Relaxed structures: NaInSnF6

Biaxial strain was applied to NaInSnF6 in the (0001) plane. Positive strain is tensile. The atoms and the rest of the lattice relaxed, so that the only stress is the imposed one.

NaInSnF6 (P312), relaxed in HSE06 (our DFT code):
{"group": "P312", "cell": {"a": 5.849, "c": 5.775}, "sites": [["F", "6l", 0.3782, 0.063, 0.8081], ["In", "1d", "1/3", "2/3", 0.5], ["Na", "1a", 0, 0, 0], ["Sn", "1e", "2/3", "1/3", 0]]}

NaInSnF6 (P312), relaxed in PBEsol (our DFT code):
{"group": "P312", "cell": {"a": 5.834, "c": 5.511}, "sites": [["F", "6l", 0.3757, 0.0591, 0.7981], ["In", "1d", "1/3", "2/3", 0.5], ["Na", "1a", 0, 0, 0], ["Sn", "1e", "2/3", "1/3", 0]]}

NaInSnF6 (P312), relaxed in WC (SIESTA):
{"group": "P312", "cell": {"a": 5.881, "c": 5.393}, "sites": [["F", "6l", 0.3726, 0.0584, 0.7912], ["In", "1d", "1/3", "2/3", 0.5], ["Na", "1a", 0, 0, 0], ["Sn", "1e", "2/3", "1/3", 0]]}

NaInSnF6 (P312), -0.5% biaxial strain in the (0001) plane, relaxed in HSE06 (our DFT code):
{"group": "P312", "cell": {"a": 5.819, "c": 5.81}, "sites": [["F", "6l", 0.3774, 0.0619, 0.8088], ["In", "1d", "1/3", "2/3", 0.5], ["Na", "1a", 0, 0, 0], ["Sn", "1e", "2/3", "1/3", 0]]}

NaInSnF6 (P312), -0.5% biaxial strain in the (0001) plane, relaxed in PBEsol (our DFT code):
{"group": "P312", "cell": {"a": 5.805, "c": 5.552}, "sites": [["F", "6l", 0.3749, 0.058, 0.7991], ["In", "1d", "1/3", "2/3", 0.5], ["Na", "1a", 0, 0, 0], ["Sn", "1e", "2/3", "1/3", 0]]}

NaInSnF6 (P312), -0.5% biaxial strain in the (0001) plane, relaxed in r2SCAN (our DFT code):
{"group": "P312", "cell": {"a": 5.771, "c": 5.619}, "sites": [["F", "6l", 0.3738, 0.0592, 0.8022], ["In", "1d", "1/3", "2/3", 0.5], ["Na", "1a", 0, 0, 0], ["Sn", "1e", "2/3", "1/3", 0]]}

NaInSnF6 (P312), +0.5% biaxial strain in the (0001) plane, relaxed in HSE06 (our DFT code):
{"group": "P312", "cell": {"a": 5.878, "c": 5.74}, "sites": [["F", "6l", 0.3791, 0.0641, 0.8074], ["In", "1d", "1/3", "2/3", 0.5], ["Na", "1a", 0, 0, 0], ["Sn", "1e", "2/3", "1/3", 0]]}

NaInSnF6 (P312), +0.5% biaxial strain in the (0001) plane, relaxed in PBEsol (our DFT code):
{"group": "P312", "cell": {"a": 5.863, "c": 5.472}, "sites": [["F", "6l", 0.3765, 0.0602, 0.7973], ["In", "1d", "1/3", "2/3", 0.5], ["Na", "1a", 0, 0, 0], ["Sn", "1e", "2/3", "1/3", 0]]}

NaInSnF6 (P312), +0.5% biaxial strain in the (0001) plane, relaxed in r2SCAN (our DFT code):
{"group": "P312", "cell": {"a": 5.829, "c": 5.528}, "sites": [["F", "6l", 0.3754, 0.0616, 0.7999], ["In", "1d", "1/3", "2/3", 0.5], ["Na", "1a", 0, 0, 0], ["Sn", "1e", "2/3", "1/3", 0]]}

NaInSnF6 (P312), +1% biaxial strain in the (0001) plane, relaxed in HSE06 (our DFT code):
{"group": "P312", "cell": {"a": 5.907, "c": 5.705}, "sites": [["F", "6l", 0.38, 0.0652, 0.8066], ["In", "1d", "1/3", "2/3", 0.5], ["Na", "1a", 0, 0, 0], ["Sn", "1e", "2/3", "1/3", 0]]}

NaInSnF6 (P312), +1% biaxial strain in the (0001) plane, relaxed in PBEsol (our DFT code):
{"group": "P312", "cell": {"a": 5.892, "c": 5.432}, "sites": [["F", "6l", 0.3774, 0.0612, 0.7963], ["In", "1d", "1/3", "2/3", 0.5], ["Na", "1a", 0, 0, 0], ["Sn", "1e", "2/3", "1/3", 0]]}

NaInSnF6 (P312), +1% biaxial strain in the (0001) plane, relaxed in r2SCAN (our DFT code):
{"group": "P312", "cell": {"a": 5.858, "c": 5.481}, "sites": [["F", "6l", 0.3762, 0.0628, 0.7987], ["In", "1d", "1/3", "2/3", 0.5], ["Na", "1a", 0, 0, 0], ["Sn", "1e", "2/3", "1/3", 0]]}

NaInSnF6 (P312), +1% biaxial strain in the (0001) plane, relaxed in WC (SIESTA):
{"group": "P312", "cell": {"a": 5.939, "c": 5.311}, "sites": [["F", "6l", 0.3743, 0.0602, 0.7893], ["In", "1d", "1/3", "2/3", 0.5], ["Na", "1a", 0, 0, 0], ["Sn", "1e", "2/3", "1/3", 0]]}

NaInSnF6 (P312), +1% biaxial strain in the (0001) plane, other dimensions held, relaxed in HSE06 (our DFT code):
{"group": "P312", "cell": {"a": 5.907, "c": 5.776}, "sites": [["F", "6l", 0.3803, 0.0652, 0.8086], ["In", "1d", "1/3", "2/3", 0.5], ["Na", "1a", 0, 0, 0], ["Sn", "1e", "2/3", "1/3", 0]]}

NaInSnF6 (P312), +1% biaxial strain in the (0001) plane, other dimensions held, relaxed in PBEsol (our DFT code):
{"group": "P312", "cell": {"a": 5.892, "c": 5.511}, "sites": [["F", "6l", 0.3778, 0.061, 0.7989], ["In", "1d", "1/3", "2/3", 0.5], ["Na", "1a", 0, 0, 0], ["Sn", "1e", "2/3", "1/3", 0]]}

NaInSnF6 (P312), +1% biaxial strain in the (0001) plane, other dimensions held, relaxed in r2SCAN (our DFT code):
{"group": "P312", "cell": {"a": 5.858, "c": 5.571}, "sites": [["F", "6l", 0.3767, 0.0623, 0.8017], ["In", "1d", "1/3", "2/3", 0.5], ["Na", "1a", 0, 0, 0], ["Sn", "1e", "2/3", "1/3", 0]]}
